Relaxed structures: GeSc2Se4

Biaxial strain was applied to a sheet of GeSc2Se4 in its plane. Positive strain is tensile. Only the atoms relaxed in the strained cells.

A sheet of GeSc2Se4, -1.5% biaxial strain in its plane, relaxed in r2SCAN+rVV10 (VASP):
7
Lattice="3.752 0 0 -1.876 3.2493 0 0 0 22.9104" pbc="T T F"
Se 0 0 5.793
Ge 1.876 1.083 7.174
Se 0 2.166 10.085
Sc 0 0 11.506
Se 1.876 1.083 13.297
Sc 0 2.166 15.101
Se 0 0 16.501

A sheet of GeSc2Se4, -1.5% biaxial strain in its plane, relaxed in rev-vdW-DF2 (VASP):
7
Lattice="3.75 0 0 -1.875 3.2476 0 0 0 22.9104" pbc="T T F"
Se 0 0 5.872
Ge 1.875 1.083 7.281
Se 0 2.165 10.04
Sc 0 0 11.484
Se 1.875 1.083 13.26
Sc 0 2.165 15.055
Se 0 0 16.467

A sheet of GeSc2Se4, -0.75% biaxial strain in its plane, relaxed in r2SCAN+rVV10 (VASP):
7
Lattice="3.7806 0 0 -1.8903 3.2741 0 0 0 22.9104" pbc="T T F"
Se 0 0 5.819
Ge 1.89 1.091 7.189
Se 0 2.183 10.099
Sc 0 0 11.505
Se 1.89 1.091 13.289
Sc 0 2.183 15.085
Se 0 0 16.471

A sheet of GeSc2Se4, -0.75% biaxial strain in its plane, relaxed in rev-vdW-DF2 (VASP):
7
Lattice="3.7786 0 0 -1.8893 3.2723 0 0 0 22.9104" pbc="T T F"
Se 0 0 5.907
Ge 1.889 1.091 7.304
Se 0 2.182 10.05
Sc 0 0 11.48
Se 1.889 1.091 13.248
Sc 0 2.182 15.036
Se 0 0 16.433

A sheet of GeSc2Se4, +0.75% biaxial strain in its plane, relaxed in r2SCAN+rVV10 (VASP):
7
Lattice="3.8377 0 0 -1.9188 3.3235 0 0 0 22.9104" pbc="T T F"
Se 0 0 5.908
Ge 1.919 1.108 7.254
Se 0 2.216 10.112
Sc 0 0 11.488
Se 1.919 1.108 13.257
Sc 0 2.216 15.042
Se 0 0 16.396

A sheet of GeSc2Se4, +0.75% biaxial strain in its plane, relaxed in rev-vdW-DF2 (VASP):
7
Lattice="3.8357 0 0 -1.9178 3.3218 0 0 0 22.9104" pbc="T T F"
Se 0 0 5.965
Ge 1.918 1.107 7.34
Se 0 2.215 10.074
Sc 0 0 11.475
Se 1.918 1.107 13.228
Sc 0 2.215 15.005
Se 0 0 16.369

A sheet of GeSc2Se4, +1.5% biaxial strain in its plane, relaxed in r2SCAN+rVV10 (VASP):
7
Lattice="3.8663 0 0 -1.9331 3.3483 0 0 0 22.9104" pbc="T T F"
Se 0 0 5.935
Ge 1.933 1.116 7.269
Se 0 2.232 10.124
Sc 0 0 11.485
Se 1.933 1.116 13.249
Sc 0 2.232 15.029
Se 0 0 16.366

A sheet of GeSc2Se4, +1.5% biaxial strain in its plane, relaxed in rev-vdW-DF2 (VASP):
7
Lattice="3.8642 0 0 -1.9321 3.3465 0 0 0 22.9104" pbc="T T F"
Se 0 0 6.023
Ge 1.932 1.116 7.384
Se 0 2.231 10.077
Sc 0 0 11.465
Se 1.932 1.116 13.206
Sc 0 2.231 14.977
Se 0 0 16.325

A sheet of GeSc2Se4, +1.5% biaxial strain in its plane, relaxed in LDA (GPAW):
7
Lattice="3.7851 0 0 -1.8926 3.278 0 0 0 22.9104" pbc="T T F"
Se 0 0 6.337
Ge 1.893 1.093 7.672
Se 0 2.185 9.992
Sc 0 0 11.423
Se 1.893 1.093 13.078
Sc 0 2.185 14.807
Se 0 0 16.147
